Computed properties of Ba2TiSnSe6 (P4/mmm)

This crystal was built from Ba2ZrSnO6 (P4/mmm; itself made from BaZrO3 by substitution) by replacing O by Se, then replacing Zr by Ti.

How was it computed?
VASP relaxed the cell in PBEsol, with PBE PAW potentials (Ti_sv, Se, Sn_d, Ba_sv), a 450 eV cutoff, Gaussian smearing of 0.1 eV. A copy was also relaxed with the machine-learned potential SevenNet-l3i5.

Computing times, on virtual CPUs of a shared server
Method | k-points | One run
PBEsol (VASP) | 6×6×3 | 2.9 min on 1 CPU
r2SCAN (VASP) | 6×6×3 | 4 min on 2 CPUs
SevenNet-l3i5 | n/a | under 1 s on 1 CPU
One run is the wall time to compute the 10-atom cell from scratch, at fixed geometry with those k-points, plus any analysis of its bands, orbitals and charges, which differs between methods.

A machine-learned potential finds that this structure, once disturbed, distorts and gains at least 94 meV per atom. The density of states is a broadened average over interpolated bands, and can be 20% or more from the value at the Fermi level itself. In a related crystal, the density of states at E_F still moved on a denser k-mesh.

Where are the atoms?
The crystal is tetragonal (P4/mmm). Its primitive cell in POSCAR format:
Ba2TiSnSe6
1.0
5.1382 0 0
0 5.1382 0
0 0 10.3587
Se Ti Sn Ba
6 1 1 2
Direct
0.5 0 0
0.5 0.5 0.7385
0 0.5 0
0.5 0 0.5
0.5 0.5 0.2615
0 0.5 0.5
0.5 0.5 0.5
0.5 0.5 0
0 0 0.744
0 0 0.256

What does the calculation predict?
Property | Method and value
Formation energy (eV/atom) | PBEsol gives −1.125, SevenNet-l3i5 gives −1.146
Volume per atom (Å³) | PBEsol gives 27.35, SevenNet-l3i5 gives 28.83
Density of states at E_F (states/eV per atom) | PBEsol gives 0.42

It has no band gap in PBEsol, and the states at the Fermi level are mainly Se p.

What is known of its stability?
At 0 K, SevenNet-l3i5 finds it unstable, with imaginary vibration at the zone centre (down to 135i cm⁻¹).